Relaxed structures: SnSi4C2Ge3

A uniaxial stress strained SnSi4C2Ge3 along [001]. Positive strain is tensile. Indices refer to the conventional cell of the ordered crystal (Cm). The atoms and the rest of the lattice relaxed, so that the only stress is the imposed one.

SnSi4C2Ge3 (Cm), relaxed in PBEsol (VASP):
{"group": "Cm", "cell": {"a": 12.113, "b": 3.655, "c": 8.873, "beta": 118.81}, "sites": [["C", "2a", 0.0268, 0, 0.8023], ["C", "2a", 0.0961, 0.5, 0.1305], ["Ge", "2a", 0.182, 0, 0.5298], ["Ge", "2a", 0.3069, 0.5, 0.9486], ["Ge", "2a", 0.3949, 0, 0.3429], ["Si", "2a", 0.0249, 0, 0.0127], ["Si", "2a", 0.0912, 0.5, 0.3421], ["Si", "2a", 0.1802, 0, 0.7963], ["Si", "2a", 0.2699, 0.5, 0.1889], ["Sn", "2a", 0.427, 0, 0.6558]]}

SnSi4C2Ge3 (Cm), -2% uniaxial strain along [001], relaxed in PBEsol (VASP):
{"group": "Cm", "cell": {"a": 12.091, "b": 3.669, "c": 8.696, "beta": 118.26}, "sites": [["C", "2a", 0.4044, 0, 0.8706], ["C", "2a", 0.4729, 0.5, 0.1986], ["Ge", "2a", 0.1064, 0.5, 0.6587], ["Ge", "2a", 0.1927, 0, 0.0525], ["Ge", "2a", 0.317, 0.5, 0.4713], ["Si", "2a", 0.231, 0, 0.8104], ["Si", "2a", 0.3191, 0.5, 0.203], ["Si", "2a", 0.4096, 0, 0.6569], ["Si", "2a", 0.4749, 0.5, 0.9856], ["Sn", "2a", 0.0722, 0.5, 0.3424]]}

SnSi4C2Ge3 (Cm), -1% uniaxial strain along [001], relaxed in PBEsol (VASP):
{"group": "Cm", "cell": {"a": 12.102, "b": 3.662, "c": 8.784, "beta": 118.54}, "sites": [["C", "2a", 0.0269, 0, 0.8019], ["C", "2a", 0.0958, 0.5, 0.13], ["Ge", "2a", 0.1825, 0, 0.5293], ["Ge", "2a", 0.3071, 0.5, 0.948], ["Ge", "2a", 0.3943, 0, 0.3422], ["Si", "2a", 0.025, 0, 0.0136], ["Si", "2a", 0.0908, 0.5, 0.3426], ["Si", "2a", 0.1806, 0, 0.7966], ["Si", "2a", 0.2695, 0.5, 0.1892], ["Sn", "2a", 0.4274, 0, 0.6566]]}

SnSi4C2Ge3 (Cm), +1% uniaxial strain along [001], relaxed in PBEsol (VASP):
{"group": "Cm", "cell": {"a": 12.127, "b": 3.648, "c": 8.962, "beta": 119.08}, "sites": [["C", "2a", 0.0267, 0, 0.8028], ["C", "2a", 0.0963, 0.5, 0.131], ["Ge", "2a", 0.1816, 0, 0.5302], ["Ge", "2a", 0.3068, 0.5, 0.9492], ["Ge", "2a", 0.3955, 0, 0.3436], ["Si", "2a", 0.0248, 0, 0.012], ["Si", "2a", 0.0915, 0.5, 0.3417], ["Si", "2a", 0.1799, 0, 0.796], ["Si", "2a", 0.2703, 0.5, 0.1885], ["Sn", "2a", 0.4267, 0, 0.6551]]}

SnSi4C2Ge3 (Cm), +2% uniaxial strain along [001], relaxed in PBEsol (VASP):
{"group": "Cm", "cell": {"a": 12.141, "b": 3.642, "c": 9.05, "beta": 119.35}, "sites": [["C", "2a", 0.0265, 0, 0.8032], ["C", "2a", 0.0965, 0.5, 0.1314], ["Ge", "2a", 0.1812, 0, 0.5306], ["Ge", "2a", 0.3067, 0.5, 0.9498], ["Ge", "2a", 0.396, 0, 0.3442], ["Si", "2a", 0.0246, 0, 0.0112], ["Si", "2a", 0.0919, 0.5, 0.3412], ["Si", "2a", 0.1796, 0, 0.7959], ["Si", "2a", 0.2707, 0.5, 0.1882], ["Sn", "2a", 0.4263, 0, 0.6544]]}

SnSi4C2Ge3 (Cm), +2% uniaxial strain along [001], other dimensions held, relaxed in PBEsol (VASP):
{"group": "Cm", "cell": {"a": 12.17, "b": 3.655, "c": 9.05, "beta": 119.29}, "sites": [["C", "2a", 0.0266, 0, 0.8031], ["C", "2a", 0.0966, 0.5, 0.1316], ["Ge", "2a", 0.1814, 0, 0.5306], ["Ge", "2a", 0.3064, 0.5, 0.9495], ["Ge", "2a", 0.3957, 0, 0.3436], ["Si", "2a", 0.0245, 0, 0.0112], ["Si", "2a", 0.0919, 0.5, 0.3416], ["Si", "2a", 0.1797, 0, 0.7961], ["Si", "2a", 0.2705, 0.5, 0.1883], ["Sn", "2a", 0.4266, 0, 0.6544]]}
